Relaxed structures: Ba2YInTe5

In Ba2YInTe5, every Ba atom was replaced by Ca, Sr or Pb. Each began in the structure of Ba2YInTe5, and the atoms and the lattice relaxed within its symmetry.

Ba2YInTe5 (Cmc21), relaxed in PBE:
{"group": "Cmc2_1", "cell": {"a": 4.581, "b": 20.565, "c": 14.27}, "sites": [["Ba", "4a", 0, 0.12, 0.1812], ["Ba", "4a", 0, 0.1298, 0.815], ["In", "4a", 0, 0.4419, 0.9347], ["Te", "4a", 0, 0.0516, 0.5536], ["Te", "4a", 0, 0.2916, 0.1616], ["Te", "4a", 0, 0.309, 0.8652], ["Te", "4a", 0, 0.355, 0.5006], ["Te", "4a", 0, 0.4967, 0.2623], ["Y", "4a", 0, 0.2093, 0.5182]]}

Ba2YInTe5 (Cmc21), relaxed in r2SCAN:
{"group": "Cmc2_1", "cell": {"a": 4.57, "b": 20.479, "c": 14.313}, "sites": [["Ba", "4a", 0, 0.1195, 0.1815], ["Ba", "4a", 0, 0.13, 0.816], ["In", "4a", 0, 0.4424, 0.9332], ["Te", "4a", 0, 0.0504, 0.5494], ["Te", "4a", 0, 0.2919, 0.1618], ["Te", "4a", 0, 0.3096, 0.8668], ["Te", "4a", 0, 0.355, 0.5012], ["Te", "4a", 0, 0.4965, 0.2633], ["Y", "4a", 0, 0.209, 0.5192]]}

Sr2YInTe5 (Cmc21), relaxed in r2SCAN:
{"group": "Cmc2_1", "cell": {"a": 4.463, "b": 19.999, "c": 14.022}, "sites": [["In", "4a", 0, 0.4436, 0.9345], ["Sr", "4a", 0, 0.1179, 0.1762], ["Sr", "4a", 0, 0.1298, 0.8164], ["Te", "4a", 0, 0.0489, 0.5548], ["Te", "4a", 0, 0.2896, 0.1684], ["Te", "4a", 0, 0.3094, 0.8621], ["Te", "4a", 0, 0.359, 0.4996], ["Te", "4a", 0, 0.4955, 0.261], ["Y", "4a", 0, 0.209, 0.5195]]}

Pb2YInTe5 (P21), relaxed in PBE:
{"group": "P2_1", "cell": {"a": 4.427, "b": 14.3, "c": 10.52, "beta": 102.12}, "sites": [["In", "2a", 0.448, 0.9271, 0.8959], ["Pb", "2a", 0.1282, 0.8231, 0.2519], ["Pb", "2a", 0.1536, 0.1627, 0.3033], ["Te", "2a", 0.0412, 0.5503, 0.0822], ["Te", "2a", 0.3006, 0.1706, 0.6001], ["Te", "2a", 0.3155, 0.8644, 0.63], ["Te", "2a", 0.3426, 0.5093, 0.6874], ["Te", "2a", 0.4736, 0.2675, 0.9508], ["Y", "2a", 0.1939, 0.5176, 0.3885]]}

Sr2YInTe5 (P21), held on the lattice of Ba2YInTe5, relaxed in PBE:
{"group": "P2_1", "cell": {"a": 4.581, "b": 14.27, "c": 10.532, "beta": 102.51}, "sites": [["In", "2a", 0.4402, 0.935, 0.8809], ["Sr", "2a", 0.1194, 0.1718, 0.2381], ["Sr", "2a", 0.1291, 0.8145, 0.2573], ["Te", "2a", 0.0523, 0.5549, 0.1041], ["Te", "2a", 0.2887, 0.168, 0.5779], ["Te", "2a", 0.3078, 0.8664, 0.6164], ["Te", "2a", 0.3561, 0.4985, 0.7135], ["Te", "2a", 0.4971, 0.2626, 0.9947], ["Y", "2a", 0.2097, 0.5208, 0.4187]]}
